Magnetic moments of RbAgCrO3 (Pnma)

The starting structure is that of KNaGeO3 (Pna21), with Ge replaced by Cr, Na replaced by Ag, and K replaced by Rb.

VASP relaxed the atoms and the lattice in PBE+U, with PBE PAW potentials (O, Cr_pv, Rb_sv, Ag), a 520 eV cutoff, Gaussian smearing of 0.05 eV, U = 3.7 eV on Cr d and 3×2×5 k-points along the computed cell's own vectors. r2SCAN was run once at that geometry, with no U, from the same starting spins. Its potential for Cr has the 3p shell in the core. The spins are collinear and spin–orbit coupling is left out, so no moment has an orbital part. An atom's moment is the part within a sphere round it, so the atoms' moments needn't add up to the cell's. In a test, such moments on V to Ni lay typically 0.2 to 0.4 μB from measured ordered moments. In a test, a search of spin orders like the one below ended with antiparallel spins for three in four known antiferromagnets, and with parallel ones for seven in eight ferromagnets.

Computing times, on virtual CPUs of a shared Intel Xeon server
Method | k-points | Work | Runs | Total CPU time
PBE+U (VASP) | 3×2×5 | 1 cell of 24 atoms, relaxed | 19 | 6.8 h
r2SCAN (VASP) | 3×2×5 | 1 cell of 24 atoms, fixed geometry | 1 | 54 min
A total includes any relaxation, mostly from another method's geometry, and further runs for band edges, spin states, other properties or references, whose cells and meshes can differ.

The atoms moved far, or the cell changed much in shape, as it relaxed. So its bonds may not be those of the starting structure. The PBE+U formation energy is against the pure elements, each relaxed by the same method but with no U on Cr. It includes the fitted corrections of Wang et al. (2021) that the Materials Project uses: −0.687 eV for each O and −1.999 eV for each Cr. In a test on known compounds, such values lay typically 0.05 eV per atom from measured enthalpies, and over 0.18 in one case of ten. It doesn't show whether the crystal is stable against other compounds.

The crystal is orthorhombic (Pnma). Its 24-atom cell in extended XYZ format, in Å:
24
Lattice="8.468 0 0 0 11.0872 0 0 0 4.0599" pbc="T T T"
O 7.849 0.436 0.213
O 1.667 5.519 2.243
O 7.723 2.43 2.243
O 4.853 5.98 2.243
O 3.615 5.108 0.213
O 4.979 7.974 0.213
O 0.619 10.651 2.243
O 2.567 11.063 0.213
O 5.901 0.024 2.243
O 3.489 3.113 2.243
O 6.801 5.568 0.213
O 0.745 8.657 0.213
Cr 3.359 4.87 2.243
Cr 5.109 6.217 0.213
Cr 0.875 10.414 0.213
Cr 7.593 0.674 2.243
Rb 7.168 8.195 2.243
Rb 2.934 8.435 2.243
Rb 5.534 2.652 0.213
Rb 1.3 2.892 0.213
Ag 7.502 4.757 2.243
Ag 5.2 10.3 0.213
Ag 3.268 0.787 2.243
Ag 0.966 6.331 0.213

Spin moments in μB, in the same order of atoms:
PBE+U: −0.07 −0.06 −0.03 −0.07 −0.07 −0.03 −0.07 −0.06 −0.06 −0.03 −0.06 −0.03 2.12 2.12 2.12 2.12 0.00 0.00 0.00 0.00 −0.01 −0.01 −0.01 −0.01
r2SCAN: −0.04 −0.04 0.01 −0.04 −0.04 0.01 −0.04 −0.04 −0.04 0.01 −0.04 0.01 1.99 1.99 1.99 1.99 0.00 0.00 0.00 0.00 0.00 0.00 0.00 0.00

Net spin moment of the 24-atom cell: PBE+U gives 8.00 μB, r2SCAN gives 8.02 μB
Formation energy: PBE+U gives −1.546 eV/atom
Volume: PBE+U gives 15.88 Å³ per atom

In PBE+U the state given has parallel spins, and a gap at the computed k-points. Its spins started with sizes of 4 μB on Cr. The crystal was first relaxed from a start with parallel spins, and two other patterns of signs were then tried at that geometry. The first state is the one given. The nearest other had antiparallel spins that cancel, and lay within 1 meV per atom of Cr of it, above or below. So small a difference leaves the true order open. The relaxation kept the symmetry of the atoms and their starting spins. Any distortions of under 0.02 Å were then averaged out. The crystal started in the space group Pna21 and ended in Pnma.